Relaxed structures from a DFT study of C on O's site in LiNbO3 (R3c)

They can include metastable forms and reference structures, such as a clean host or a free molecule. Learned potentials proposed many of the starting structures, and made any amorphous part.

A periodic cell (CLi16Nb16O47), relaxed in r2SCAN:
80
Lattice="-5.1376 -8.8986 0 -10.2753 0 0 -5.1376 -2.9662 -9.2559" pbc="T T T"
Li -12.839 -7.439 -9.194
Li -10.238 -2.98 -9.241
Nb -17.857 -10.395 -8.641
Nb -12.897 -10.368 -8.549
Nb -15.392 -5.92 -8.516
Nb -10.297 -5.904 -8.535
O -9.312 -10.648 -7.912
O -14.555 -10.554 -7.664
O -17.269 -8.836 -7.705
O -12.191 -8.801 -7.677
O -9.312 -7.32 -7.691
O -9.56 -4.396 -7.66
O -11.82 -2.876 -7.693
Li -10.282 -8.989 -7.579
O -14.458 -7.285 -7.627
O -11.952 -6.113 -7.629
O -6.841 -6.121 -7.619
O -14.701 -4.388 -7.644
O -6.718 -2.707 -7.556
Li -15.414 -8.898 -6.907
Li -12.841 -4.466 -6.897
Li -7.664 -4.377 -6.911
Nb -7.729 -7.402 -6.322
Nb -5.016 -2.835 -6.308
Nb -12.82 -7.439 -6.185
Nb -10.3 -2.986 -6.216
C -9.885 -9.887 -5.56
O -8.844 -8.958 -5.536
O -13.558 -3.258 -5.39
O -16.128 -10.356 -5.334
O -13.873 -8.808 -5.346
O -16.386 -7.648 -5.337
O -13.568 -5.926 -5.316
O -8.362 -5.901 -5.349
O -11.203 -4.387 -5.341
O -6.12 -4.134 -5.294
O -8.611 -3.129 -5.348
O -11.223 -7.55 -5.231
Li -5.16 -5.889 -4.652
Li -10.248 -5.946 -4.588
Li -12.816 -1.604 -4.541
Li -7.949 -1.494 -4.495
Nb -7.651 -4.426 -3.958
Nb -15.453 -8.892 -3.915
Nb -12.864 -4.44 -3.948
Nb -10.333 -8.871 -3.772
O -12.057 -9.116 -3.086
O -9.487 -7.287 -3.076
O -6.69 -5.799 -3.064
O -6.854 -9.087 -3.039
O -14.753 -7.367 -3.04
O -11.823 -5.804 -3.042
O -9.35 -4.583 -3.037
O -4.247 -4.61 -3.04
O -12.175 -2.901 -3.002
O -7.024 -2.875 -3.026
O -9.331 -1.38 -3.021
O -4.186 -1.334 -2.886
Li -12.861 -7.395 -2.344
Li -7.688 -7.391 -2.308
Li -10.307 -2.975 -2.31
Li -5.137 -2.973 -2.277
Nb -10.244 -5.875 -1.665
Nb -5.132 -5.919 -1.621
Nb -7.73 -1.526 -1.594
Nb -2.561 -1.5 -1.569
O -13.487 -8.83 -0.81
O -11.223 -7.318 -0.799
O -13.722 -6.093 -0.76
O -8.36 -8.835 -0.676
O -6.115 -7.258 -0.703
O -8.596 -6.087 -0.723
O -10.945 -4.373 -0.717
O -5.82 -4.389 -0.712
O -8.704 -2.865 -0.674
O -3.551 -2.854 -0.686
O -6.045 -1.667 -0.7
O -11.16 -1.636 -0.673
Li -15.353 -8.852 -0.054
Li -12.836 -4.456 -0.054

A periodic cell (CLi38Nb38O113, charge -2), relaxed in r2SCAN:
190
Lattice="7.7065 10.3818 4.6279 12.8441 -1.4831 -4.6279 -5.1376 11.8649 -4.6279" pbc="T T T"
Li 7.722 10.359 -9.224
O 8.443 8.908 -7.736
O 6.135 10.455 -7.733
O 8.615 11.664 -7.701
Li 7.727 13.328 -7.008
Li 5.162 8.885 -6.934
Li 10.257 8.91 -6.925
Nb 10.267 5.935 -6.237
Nb 2.56 10.386 -6.246
Nb 7.676 10.424 -6.217
Nb 10.284 14.841 -6.23
O 12.164 3.022 -5.358
O 9.282 4.561 -5.36
O 11.95 5.749 -5.363
O 6.81 5.753 -5.374
O 4.431 7.453 -5.364
O 1.589 9.034 -5.355
O 6.669 8.977 -5.361
O 11.866 8.996 -5.365
O -0.899 10.217 -5.368
O 9.437 10.172 -5.351
O 1.887 11.942 -5.372
O 12.172 11.906 -5.372
C 6.959 11.965 -5.376
O 4.128 13.502 -5.363
O 11.977 14.659 -5.377
O 9.614 16.406 -5.378
O 11.867 17.931 -5.362
O 9.582 7.45 -5.348
O 4.216 10.2 -5.346
O 9.34 13.531 -5.293
O 6.813 14.757 -5.329
Li 10.276 2.966 -4.602
Li 2.576 7.432 -4.609
Li 7.692 7.422 -4.641
Li 12.831 7.417 -4.612
Li 0.006 11.845 -4.616
Li 5.016 11.872 -4.56
Li 10.262 11.852 -4.624
Li 7.748 16.304 -4.584
Li 12.848 16.321 -4.617
Nb -0.028 8.833 -3.963
Nb 7.615 13.194 -4.04
Nb 10.291 -0.01 -3.911
Nb 7.706 4.455 -3.925
Nb 12.855 4.457 -3.929
Nb 5.169 8.902 -3.94
Nb 10.257 8.947 -3.942
Nb -2.558 13.349 -3.927
Nb 12.841 13.335 -3.938
Nb 2.556 13.36 -3.926
Nb 10.262 17.822 -3.93
Nb 15.427 17.787 -3.923
O 10.956 1.565 -3.059
O 11.172 4.281 -3.055
O 8.39 6.001 -3.055
O 13.537 5.992 -3.054
O 11.282 7.547 -3.063
O 3.456 8.696 -3.063
O 0.658 10.431 -3.071
O -1.58 11.984 -3.052
O 3.545 11.993 -3.052
O 13.854 11.985 -3.057
O 0.882 13.181 -3.057
O 3.257 14.899 -3.055
O 13.528 14.88 -3.059
O 0.989 16.431 -3.054
O 11.263 16.448 -3.06
O 3.45 17.628 -3.06
O 13.738 17.613 -3.053
O 10.973 19.363 -3.062
O 8.612 -0.16 -3.046
O 5.832 1.551 -3.047
O 3.566 3.083 -3.048
O 8.694 3.102 -3.047
O 13.846 3.088 -3.046
O 6.025 4.282 -3.048
O 3.273 5.975 -3.025
O 0.994 7.527 -3.039
O 6.127 7.524 -3.043
O -1.692 8.711 -3.047
O 8.594 8.732 -3.045
O 13.75 8.732 -3.049
O 5.793 10.418 -3.002
O 10.992 10.43 -3.025
O 16.104 10.446 -3.04
O 8.744 11.981 -2.999
O 5.992 13.194 -2.954
O 11.187 13.171 -3.039
O 16.305 13.188 -3.028
O -1.88 14.9 -3.049
O 8.371 15.002 -3.032
O 16.403 16.404 -3.049
O 6.09 16.474 -3.004
O 8.605 17.673 -3.047
Li 10.244 14.829 -2.358
Li 7.718 1.499 -2.303
Li 0.01 5.935 -2.301
Li 5.145 5.938 -2.298
Li 15.413 5.946 -2.299
Li 10.279 5.953 -2.326
Li 2.567 10.369 -2.34
Li 7.707 10.396 -2.322
Li 12.853 10.395 -2.302
Li -0.003 14.828 -2.304
Li 5.137 14.844 -2.288
Li 15.401 14.831 -2.304
Li 7.689 19.267 -2.296
Nb 7.76 16.215 -1.667
Nb 0.009 2.969 -1.609
Nb 5.134 2.974 -1.615
Nb 10.304 2.979 -1.596
Nb 2.583 7.436 -1.616
Nb 7.707 7.425 -1.613
Nb 12.824 7.429 -1.628
Nb 17.99 7.422 -1.61
Nb 0.009 11.827 -1.63
Nb 5.147 11.904 -1.601
Nb 10.245 11.871 -1.613
Nb 15.421 11.871 -1.604
Nb 2.57 16.312 -1.615
Nb 12.834 16.315 -1.622
Nb 5.137 20.757 -1.612
O 14.521 7.247 -0.75
O 1.877 17.849 -0.753
O 4.152 19.375 -0.756
O 1.889 0.063 -0.748
O 4.152 1.602 -0.738
O 1.687 2.798 -0.735
O 6.809 2.809 -0.733
O 4.452 4.515 -0.734
O 9.583 4.533 -0.749
O 1.579 6.06 -0.737
O 6.72 6.054 -0.737
O 11.855 6.063 -0.729
O 4.256 7.249 -0.732
O 9.382 7.26 -0.745
O 1.878 8.955 -0.728
O 7.018 8.962 -0.73
O 12.161 8.962 -0.731
O 17.305 8.972 -0.741
O 4.13 10.51 -0.738
O 9.292 10.494 -0.711
O 14.428 10.505 -0.734
O 19.573 10.507 -0.726
O 1.682 11.688 -0.742
O 6.812 11.691 -0.714
O 11.96 11.689 -0.736
O 17.098 11.689 -0.732
O 4.418 13.403 -0.688
O 9.591 13.409 -0.714
O 14.72 13.407 -0.729
O 1.589 14.943 -0.744
O 11.857 14.943 -0.734
O 6.708 14.955 -0.704
O 4.246 16.134 -0.731
O 9.406 16.151 -0.702
O 7.062 17.881 -0.75
O 1.685 20.578 -0.746
Li 2.574 4.463 0.013
Li 7.712 4.46 0.001
Li 5.133 8.917 -0.003
Li 10.28 8.899 0.013
Li 15.409 8.907 -0.003
Li 2.555 13.35 0.02
Li 12.837 13.346 -0.004
Li 7.707 13.351 0.01
Li 5.176 17.78 -0.029
Nb 5.144 5.942 0.704
Nb 10.273 5.934 0.698
Nb 2.586 10.391 0.697
Nb 7.708 10.381 0.708
Nb 12.833 10.403 0.697
Nb 5.138 14.834 0.716
Nb 10.283 14.842 0.703
O 3.47 5.779 1.571
O 5.835 7.482 1.577
O 10.948 7.496 1.559
O 3.57 9.021 1.576
O 8.685 9.015 1.587
O 13.832 9.032 1.574
O 6.028 10.218 1.582
O 11.163 10.214 1.579
O 8.396 11.924 1.585
O 6.128 13.466 1.592
O 8.604 14.656 1.585
O 5.834 16.367 1.588
Li 7.707 7.41 2.33
Li 5.138 11.87 2.337
Li 10.278 11.863 2.324

A periodic cell (CLi38Nb38O113), relaxed in r2SCAN:
190
Lattice="7.7065 10.3818 4.6279 12.8441 -1.4831 -4.6279 -5.1376 11.8649 -4.6279" pbc="T T T"
Li 7.727 10.397 -9.221
O 8.609 11.699 -7.759
O 6.117 10.498 -7.716
O 8.352 8.996 -7.625
Li 5.196 8.91 -6.903
Li 10.22 8.935 -6.906
Nb 10.268 5.935 -6.233
Nb 2.554 10.364 -6.224
Nb 7.638 10.631 -6.218
Nb 10.272 14.807 -6.204
O 6.73 13.778 -5.657
C 6.965 12.39 -5.599
O 12.194 3.012 -5.359
O 6.824 5.766 -5.363
O 4.465 7.462 -5.356
O 9.583 7.467 -5.352
O 1.566 8.992 -5.366
O 11.833 9.026 -5.37
O -0.888 10.186 -5.364
O 1.851 11.907 -5.367
O 12.169 11.921 -5.369
O 4.078 13.414 -5.4
O 11.994 14.663 -5.367
O 9.603 16.39 -5.373
O 11.87 17.916 -5.365
O 9.297 4.544 -5.349
O 11.94 5.742 -5.334
O 6.642 9.135 -5.324
O 4.193 10.209 -5.317
O 9.339 10.245 -5.304
O 9.406 13.525 -5.18
Li 10.296 2.879 -4.797
Li 7.688 7.51 -4.678
Li 2.583 7.419 -4.614
Li 12.825 7.429 -4.623
Li -0.003 11.843 -4.621
Li 10.317 11.836 -4.62
Li 12.876 16.318 -4.63
Li 5.032 11.836 -4.539
Li 7.824 16.445 -4.495
Nb 10.213 -0.068 -3.989
Nb 7.658 4.51 -3.995
Nb 12.884 4.465 -3.937
Nb -0.005 8.875 -3.921
Nb 5.193 8.904 -3.93
Nb 10.248 8.94 -3.947
Nb 2.563 13.34 -3.921
Nb -2.53 13.355 -3.941
Nb 12.833 13.359 -3.936
Nb 10.288 17.823 -3.937
Nb 15.437 17.855 -3.881
Nb 7.759 13.233 -3.782
O 10.854 1.586 -3.29
O 8.564 -0.194 -3.066
O 3.565 3.077 -3.059
O 6.025 4.272 -3.063
O 3.259 5.973 -3.054
O 13.547 5.997 -3.053
O 6.156 7.513 -3.051
O 11.276 7.56 -3.056
O 3.463 8.699 -3.057
O 0.679 10.424 -3.054
O 16.081 10.437 -3.083
O -1.582 11.978 -3.051
O 13.834 11.976 -3.073
O 0.877 13.163 -3.058
O 16.304 13.181 -3.051
O 3.255 14.873 -3.061
O 8.367 14.956 -3.123
O 6.157 16.41 -3.063
O 11.276 16.434 -3.051
O 3.479 17.587 -3.071
O 8.62 17.639 -3.052
O 5.817 1.531 -3.044
O 8.628 3.045 -3.045
O 13.876 3.087 -3.046
O 11.253 4.221 -2.961
O 8.42 5.944 -3.035
O 0.988 7.516 -3.049
O -1.679 8.714 -3.033
O 8.6 8.693 -3.036
O 13.74 8.72 -3.05
O 5.819 10.448 -3.013
O 10.989 10.436 -3.024
O 8.697 11.848 -2.977
O 3.567 11.988 -3.038
O 6.037 13.188 -2.976
O 11.174 13.152 -3.032
O -1.872 14.893 -3.032
O 13.537 14.882 -3.046
O 1.005 16.429 -3.043
O 16.408 16.444 -3.029
O 13.741 17.615 -3.044
O 10.987 19.34 -3.045
Li 12.789 1.501 -2.861
Li 7.636 1.422 -2.298
Li 0.01 5.92 -2.305
Li 5.137 5.935 -2.303
Li 10.329 5.922 -2.314
Li 15.42 5.924 -2.3
Li 7.694 10.308 -2.253
Li 2.577 10.365 -2.33
Li 12.856 10.371 -2.319
Li 0.013 14.832 -2.3
Li 5.133 14.832 -2.307
Li 10.266 14.829 -2.34
Li 15.415 14.831 -2.344
Li 7.707 19.262 -2.295
Nb 10.115 2.883 -1.797
Nb 0.014 2.95 -1.633
Nb 5.139 2.968 -1.619
Nb 2.598 7.433 -1.631
Nb 7.717 7.386 -1.609
Nb 12.833 7.426 -1.628
Nb 18.008 7.386 -1.635
Nb 10.316 11.833 -1.575
Nb 0.004 11.857 -1.617
Nb 5.141 11.861 -1.577
Nb 15.376 11.855 -1.64
Nb 2.569 16.318 -1.598
Nb 7.716 16.288 -1.61
Nb 12.81 16.319 -1.64
Nb 5.142 20.754 -1.604
O 1.902 0.055 -0.753
O 17.28 8.948 -0.777
O 19.577 10.496 -0.753
O 17.068 11.645 -0.827
O 1.677 11.671 -0.75
O 9.591 13.391 -0.755
O 9.407 16.121 -0.76
O 4.149 1.597 -0.745
O 1.689 2.797 -0.742
O 6.804 2.793 -0.736
O 9.711 4.388 -0.726
O 4.456 4.507 -0.735
O 6.735 6.023 -0.74
O 11.882 6.041 -0.735
O 1.589 6.063 -0.74
O 4.267 7.23 -0.743
O 9.405 7.176 -0.75
O 14.523 7.239 -0.74
O 7.051 8.935 -0.729
O 1.881 8.951 -0.741
O 12.155 8.955 -0.729
O 4.15 10.482 -0.728
O 9.321 10.476 -0.691
O 14.408 10.487 -0.743
O 6.822 11.668 -0.71
O 11.983 11.691 -0.713
O 4.443 13.398 -0.711
O 14.721 13.404 -0.746
O 1.595 14.94 -0.733
O 6.733 14.936 -0.727
O 11.867 14.942 -0.742
O 4.268 16.129 -0.747
O 7.021 17.837 -0.739
O 1.907 17.851 -0.735
O 4.147 19.403 -0.706
O 1.684 20.584 -0.727
Li 7.735 4.425 0.021
Li 2.581 4.462 0.016
Li 5.152 8.888 -0.002
Li 10.281 8.861 0.015
Li 15.389 8.888 -0.012
Li 2.561 13.333 -0.004
Li 7.713 13.335 0.018
Li 12.851 13.339 0.012
Li 5.131 17.788 0.01
Nb 5.139 5.918 0.707
Nb 10.299 5.911 0.697
Nb 2.573 10.361 0.696
Nb 7.726 10.362 0.717
Nb 12.851 10.359 0.714
Nb 5.132 14.836 0.703
Nb 10.279 14.824 0.692
O 3.488 5.771 1.582
O 10.964 7.447 1.581
O 5.844 7.474 1.574
O 3.569 9.002 1.572
O 8.702 8.985 1.588
O 13.829 8.987 1.572
O 6.04 10.2 1.577
O 11.172 10.186 1.582
O 8.415 11.911 1.574
O 6.136 13.471 1.574
O 8.601 14.649 1.555
O 5.824 16.367 1.592
Li 7.725 7.383 2.337
Li 5.117 11.874 2.281
Li 10.29 11.851 2.313

A periodic cell (CLi38Nb38O113, charge +2), relaxed in r2SCAN:
190
Lattice="7.7065 10.3818 4.6279 12.8441 -1.4831 -4.6279 -5.1376 11.8649 -4.6279" pbc="T T T"
Li 7.692 10.386 -9.18
O 8.39 8.91 -7.638
O 6.144 10.578 -7.578
O 8.587 11.702 -7.587
Li 7.713 13.43 -7.138
Li 5.191 8.902 -7.031
Li 10.282 8.909 -6.945
Nb 10.274 5.937 -6.239
Nb 7.738 10.33 -6.15
Nb 2.573 10.372 -6.232
Nb 10.244 14.827 -6.243
O 6.657 8.874 -5.489
O 12.171 3.031 -5.365
O 9.286 4.575 -5.361
O 6.798 5.747 -5.374
O 11.961 5.765 -5.369
O 4.406 7.428 -5.356
O 9.6 7.472 -5.351
O 1.578 9.013 -5.358
O -0.897 10.208 -5.356
O 4.258 10.209 -5.369
O 9.505 10.178 -5.437
O 1.888 11.911 -5.358
O 12.156 11.917 -5.376
O 9.197 13.438 -5.383
O 4.134 13.47 -5.387
O 6.792 14.629 -5.437
O 9.568 16.362 -5.354
O 11.84 17.922 -5.37
O 11.906 9.004 -5.343
O 11.906 14.641 -5.347
Li 10.287 2.968 -4.666
Li 10.271 11.858 -4.704
Li 12.831 16.312 -4.66
Li 7.69 16.422 -4.657
Li 2.51 7.387 -4.628
Li 7.726 7.405 -4.633
Li 12.873 7.417 -4.62
Li -0.013 11.874 -4.62
Li 4.967 11.878 -4.616
C 7.211 11.106 -4.244
Nb 5.112 8.746 -4.097
Nb 7.673 4.475 -3.958
Nb 12.796 13.29 -3.956
Nb 7.598 13.564 -4.028
Nb 10.272 -0.007 -3.91
Nb 12.838 4.485 -3.94
Nb -0.001 8.916 -3.918
Nb 10.272 8.903 -3.939
Nb -2.602 13.34 -3.887
Nb 2.552 13.357 -3.925
Nb 10.271 17.805 -3.924
Nb 15.42 17.79 -3.916
O 6.19 10.57 -3.425
O 8.216 11.7 -3.442
O 8.583 -0.184 -3.053
O 10.958 1.557 -3.064
O 8.678 3.074 -3.07
O 13.847 3.116 -3.072
O 6.029 4.27 -3.051
O 11.167 4.289 -3.054
O 3.252 5.99 -3.066
O 8.383 5.986 -3.053
O 1.021 7.559 -3.061
O 6.144 7.561 -3.05
O 11.294 7.565 -3.053
O 13.779 8.725 -3.054
O 0.703 10.456 -3.051
O 16.098 10.454 -3.054
O 3.62 11.971 -3.1
O 11.057 13.112 -3.102
O 16.3 13.168 -3.052
O 5.983 13.266 -3.071
O 13.493 14.853 -3.051
O 6.158 16.436 -3.076
O 16.418 16.413 -3.053
O 13.722 17.584 -3.07
O 5.821 1.527 -3.026
O 3.564 3.091 -3.044
O 13.536 6.009 -3.049
O -1.669 8.732 -3.038
O 8.619 8.699 -3.047
O 3.54 8.767 -3.034
O 10.913 10.474 -3.041
O -1.565 11.989 -3.05
O 13.796 11.983 -3.036
O 0.9 13.174 -3.044
O -1.9 14.889 -3.034
O 3.245 14.881 -3.039
O 8.423 14.886 -3.013
O 0.99 16.431 -3.043
O 11.253 16.423 -3.05
O 3.468 17.607 -3.037
O 8.598 17.62 -3.039
O 10.975 19.328 -3.042
Li 7.677 1.459 -2.312
Li 0.024 5.945 -2.309
Li 5.131 5.926 -2.285
Li 15.42 5.947 -2.313
Li 10.294 5.964 -2.315
Li 12.876 10.344 -2.319
Li 2.618 10.392 -2.335
Li -0.018 14.828 -2.321
Li 10.265 14.816 -2.289
Li 15.421 14.809 -2.339
Li 5.112 14.905 -2.294
Li 7.697 19.273 -2.29
Li 7.78 10.256 -2.113
Nb 10.155 2.989 -1.697
Nb 12.847 16.232 -1.689
Nb -0.004 2.964 -1.603
Nb 5.119 2.956 -1.59
Nb 2.587 7.426 -1.619
Nb 7.708 7.395 -1.6
Nb 12.851 7.437 -1.616
Nb 17.99 7.41 -1.611
Nb 0.019 11.836 -1.615
Nb 5.142 11.949 -1.623
Nb 10.393 11.856 -1.566
Nb 15.423 11.86 -1.604
Nb 2.55 16.309 -1.598
Nb 7.689 16.341 -1.589
Nb 5.129 20.777 -1.599
O 7.034 8.963 -0.751
O 4.198 10.518 -0.804
O 9.277 10.528 -0.782
O 6.825 11.685 -0.779
O 9.575 13.388 -0.784
O 11.845 14.929 -0.753
O 1.87 0.056 -0.704
O 4.133 1.612 -0.716
O 1.664 2.777 -0.713
O 6.817 2.777 -0.728
O 4.455 4.507 -0.724
O 9.589 4.507 -0.737
O 6.718 6.045 -0.727
O 1.588 6.077 -0.741
O 11.841 6.087 -0.743
O 4.259 7.227 -0.736
O 9.387 7.236 -0.728
O 14.521 7.24 -0.727
O 1.914 8.975 -0.75
O 12.169 8.997 -0.749
O 17.32 8.956 -0.718
O 14.417 10.51 -0.721
O 19.56 10.504 -0.717
O 1.703 11.709 -0.745
O 11.99 11.739 -0.679
O 17.085 11.693 -0.729
O 4.443 13.404 -0.715
O 14.727 13.412 -0.745
O 1.542 14.952 -0.711
O 6.696 14.961 -0.738
O 4.235 16.122 -0.73
O 9.37 16.125 -0.731
O 1.876 17.844 -0.737
O 7.008 17.868 -0.718
O 4.133 19.406 -0.739
O 1.671 20.588 -0.711
Li 2.558 4.45 0.003
Li 7.694 4.448 0.029
Li 5.153 8.902 -0.023
Li 10.275 8.913 0.003
Li 15.433 8.897 -0.007
Li 2.557 13.361 0.028
Li 7.709 13.354 -0.009
Li 5.121 17.806 0.006
Li 12.875 13.37 0.065
Nb 5.128 5.933 0.717
Nb 10.271 5.95 0.714
Nb 12.873 10.347 0.744
Nb 2.597 10.389 0.679
Nb 7.706 10.4 0.711
Nb 10.266 14.827 0.702
Nb 5.147 14.855 0.728
O 3.462 5.751 1.607
O 5.832 7.472 1.586
O 10.959 7.475 1.593
O 3.589 9.034 1.56
O 8.71 9.036 1.567
O 13.838 8.98 1.595
O 6.04 10.214 1.582
O 11.174 10.207 1.586
O 8.398 11.934 1.575
O 6.127 13.47 1.581
O 8.601 14.649 1.577
O 5.844 16.379 1.59
Li 7.717 7.416 2.319
Li 5.138 11.867 2.325
Li 10.276 11.872 2.34

A periodic cell (CLi38Nb38O113, charge +4), relaxed in r2SCAN:
190
Lattice="7.7065 10.3818 4.6279 12.8441 -1.4831 -4.6279 -5.1376 11.8649 -4.6279" pbc="T T T"
O 8.442 8.967 -7.743
O 6.182 10.615 -7.51
O 8.693 11.972 -7.484
Li 10.346 8.897 -6.97
Li 5.058 8.901 -6.919
Nb 10.361 15.016 -6.469
Nb 7.747 10.065 -6.353
Nb 10.27 5.942 -6.257
Nb 2.552 10.36 -6.237
C 8.44 12.241 -6.241
O 9.096 13.169 -5.622
O 9.292 4.552 -5.357
O 6.815 5.747 -5.371
O 11.947 5.739 -5.361
O 9.572 7.446 -5.351
O 11.843 9.006 -5.361
O 4.245 10.179 -5.374
O 9.398 10.156 -5.378
O 1.912 11.93 -5.356
O 12.148 11.912 -5.351
O 11.855 14.595 -5.379
O 11.829 17.907 -5.377
O 12.205 2.941 -5.285
O 4.456 7.482 -5.343
O 1.558 9.018 -5.348
O 6.732 8.956 -5.303
O -0.898 10.212 -5.349
O 4.171 13.456 -5.343
O 6.848 14.566 -5.316
O 9.554 16.292 -5.334
Li 10.292 2.943 -4.643
Li 2.556 7.414 -4.616
Li 7.698 7.351 -4.567
Li 12.849 7.435 -4.619
Li 0.088 11.795 -4.646
Li 12.769 16.268 -4.629
Li 7.686 16.353 -4.646
Li 10.339 11.734 -4.512
Li 4.895 11.815 -4.495
Nb -2.282 13.4 -4.13
Nb 7.784 4.439 -3.959
Nb 15.352 17.676 -4.02
Nb 10.24 0.006 -3.926
Nb 12.831 4.526 -3.932
Nb 0.001 8.907 -3.904
Nb 5.091 8.89 -3.892
Nb 10.293 8.873 -3.924
Nb 12.817 13.345 -3.919
Nb 2.534 13.351 -3.929
Nb 10.255 17.787 -3.919
Nb 7.701 13.464 -3.83
Li 12.773 1.644 -3.65
O 8.676 11.979 -3.152
O 5.832 1.562 -3.068
O 10.948 1.564 -3.077
O 13.86 3.105 -3.101
O 6.035 4.309 -3.07
O 10.945 10.424 -3.055
O 0.668 10.467 -3.052
O 5.807 10.485 -3.11
O 6.028 13.159 -3.082
O 11.125 13.158 -3.072
O 16.303 13.168 -3.052
O -1.834 14.922 -3.099
O 13.497 14.906 -3.071
O 11.281 16.45 -3.054
O 16.4 16.433 -3.053
O 8.601 -0.18 -3.029
O 3.559 3.104 -3.034
O 8.706 3.089 -3.017
O 11.195 4.266 -3.017
O 3.245 6.006 -3.046
O 8.384 5.986 -3.048
O 13.548 6.013 -3.033
O 11.27 7.514 -3.043
O 0.988 7.552 -3.034
O 6.113 7.553 -3.02
O -1.685 8.713 -3.029
O 3.431 8.748 -3.026
O 8.592 8.71 -3.041
O 13.725 8.731 -3.03
O 16.086 10.454 -3.049
O -1.603 12.013 -3.037
O 3.544 12.005 -3.043
O 13.82 12.001 -3.034
O 0.878 13.183 -3.044
O 3.245 14.903 -3.045
O 8.468 14.889 -2.988
O 0.966 16.444 -3.037
O 6.157 16.419 -3.043
O 3.458 17.611 -3.049
O 8.588 17.608 -3.033
O 13.749 17.665 -3.026
O 10.935 19.336 -3.047
Li 5.124 5.992 -2.369
Li 7.694 10.412 -2.357
Li 7.712 1.468 -2.304
Li 0.018 5.947 -2.319
Li 10.282 5.905 -2.27
Li 15.411 6.058 -2.32
Li 2.543 10.404 -2.294
Li 12.83 10.392 -2.3
Li 0 14.836 -2.265
Li 5.141 14.828 -2.301
Li 10.334 14.844 -2.275
Li 15.381 14.809 -2.324
Li 7.694 19.3 -2.314
Nb 5.238 3.095 -1.719
Nb 10.309 2.935 -1.597
Nb 2.56 7.431 -1.591
Nb 12.829 7.435 -1.587
Nb 17.97 7.403 -1.61
Nb 7.746 7.466 -1.633
Nb 5.119 11.847 -1.59
Nb -0.007 11.865 -1.597
Nb 10.259 11.866 -1.611
Nb 15.402 11.857 -1.61
Nb 2.587 16.264 -1.641
Nb 12.849 16.323 -1.601
Nb 7.69 16.365 -1.561
Nb 5.14 20.78 -1.595
O 4.253 1.584 -0.779
O 9.256 10.499 -0.768
O 6.81 11.688 -0.755
O 4.458 13.415 -0.754
O 1.885 0.076 -0.676
O 1.644 2.759 -0.697
O 6.837 2.806 -0.746
O 4.449 4.506 -0.732
O 9.644 4.484 -0.723
O 6.732 6.041 -0.742
O 1.56 6.064 -0.746
O 11.845 6.063 -0.719
O 4.244 7.241 -0.731
O 9.375 7.23 -0.716
O 14.517 7.215 -0.733
O 17.336 8.947 -0.684
O 1.875 8.967 -0.714
O 7.004 8.951 -0.723
O 12.15 8.966 -0.715
O 4.138 10.495 -0.73
O 14.412 10.502 -0.731
O 1.671 11.694 -0.73
O 11.925 11.687 -0.736
O 17.092 11.663 -0.729
O 9.583 13.407 -0.737
O 14.736 13.408 -0.733
O 1.548 14.968 -0.738
O 6.711 14.957 -0.739
O 11.842 14.959 -0.74
O 4.232 16.142 -0.72
O 9.374 16.159 -0.714
O 1.854 17.846 -0.734
O 6.991 17.88 -0.703
O 4.136 19.412 -0.741
O 1.672 20.578 -0.732
O 19.623 10.532 -0.643
Li 2.531 4.466 -0.167
Li 7.706 13.348 -0.05
Li 12.843 13.345 -0.066
Li 7.785 4.446 -0.02
Li 5.107 8.913 0.014
Li 10.269 8.914 0.023
Li 15.399 8.882 0.005
Li 2.564 13.356 0.008
Li 5.131 17.816 0.005
Nb 5.271 5.96 0.619
Nb 10.292 5.929 0.727
Nb 2.543 10.398 0.714
Nb 7.689 10.371 0.688
Nb 12.843 10.393 0.714
Nb 5.128 14.832 0.704
Nb 10.28 14.851 0.699
O 8.404 11.924 1.548
O 3.479 5.845 1.584
O 5.838 7.482 1.576
O 10.951 7.472 1.603
O 8.705 9.044 1.585
O 13.834 9.03 1.593
O 3.578 9.054 1.588
O 6.037 10.219 1.604
O 11.167 10.211 1.596
O 6.115 13.444 1.583
O 8.597 14.667 1.584
O 5.823 16.355 1.593
Li 10.277 11.874 2.163
Li 7.741 7.433 2.276
Li 5.1 11.857 2.305
Nb 7.696 13.331 2.919
Li 7.71 10.333 4.426
